Computed properties of Sr2LaYAg2Se6 (Cm)

This crystal was built from SrYAgSe3 (C2/m) by replacing 50% of the Y by Lu in an ordered pattern, then replacing Lu by La.

The geometry is from PBEsol (our DFT code, 420 eV cutoff) under symmetry constraints. Single-point runs followed with the hybrid HSE06 (our DFT code) and the hybrid HISS+SOC (our DFT code). Values from the machine-learned potential SevenNet-l3i5 follow a separate relaxation.

Computing times, on virtual CPUs of a shared Intel Xeon server
Method | k-points | One run
PBEsol (our DFT code) | 6×3×6 | 2.3 min on 2 CPUs
r2SCAN-L (VASP) | 6×3×6 | not given
r2SCAN (our DFT code) | 6×3×6 | 2.1 min on 2 CPUs
HSE06 (our DFT code) | 4×2×4 | 3.9 min on 2 CPUs
HISS+SOC (our DFT code) | 4×2×4 | 12 min on 8 CPUs
SevenNet-l3i5 | n/a | under 1 s on 1 CPU
One run is the wall time to compute the 12-atom cell from scratch, at fixed geometry with those k-points, plus any analysis of its bands, orbitals and charges, which differs between methods.

HISS is a doubly range-separated hybrid on PBE, with exact exchange only at middle range.

The crystal is monoclinic (Cm). Its primitive cell in extended XYZ format, in Å:
12
Lattice="0 4.1409 0 -1.9805 0 8.27 9.1161 -2.0704 -0.0174" pbc="T T T"
Se -1.961 0 8.242
Se -0.874 2.07 4.064
Se 2.376 0 3.001
Se 4.66 2.07 5.406
Se 1.63 0 6.861
Se 5.462 2.07 1.311
Sr 4.92 0 7.697
Sr 2.208 2.07 0.615
La 5.332 0 3.418
Y 1.853 2.07 4.909
Ag -0.847 0 5.827
Ag 7.947 2.07 2.318

Y has 6 Se at 2.85 to 2.86 Å.

Property | Method and value
Band gap (eV) | PBEsol gives 0.71, HSE06 gives 1.52, HISS+SOC gives 1.78
Formation energy (eV/atom) | PBEsol gives −1.520, SevenNet-l3i5 gives −1.532
Volume per atom (Å³) | PBEsol gives 26.00, SevenNet-l3i5 gives 27.50
Bulk modulus (GPa) | PBEsol gives 52, SevenNet-l3i5 gives 47
Harmonic-mean electron mass (m_e) | PBEsol gives 0.397
Harmonic-mean hole mass (m_e) | PBEsol gives 0.32

In PBEsol the gap is nearly direct; the valence edge is mainly Se p and Ag d; the conduction edge is mainly La d and Y d.

At 0 K, PBEsol finds no imaginary vibration at the zone centre, though r2SCAN in our DFT code finds a vibration that is very soft or unstable.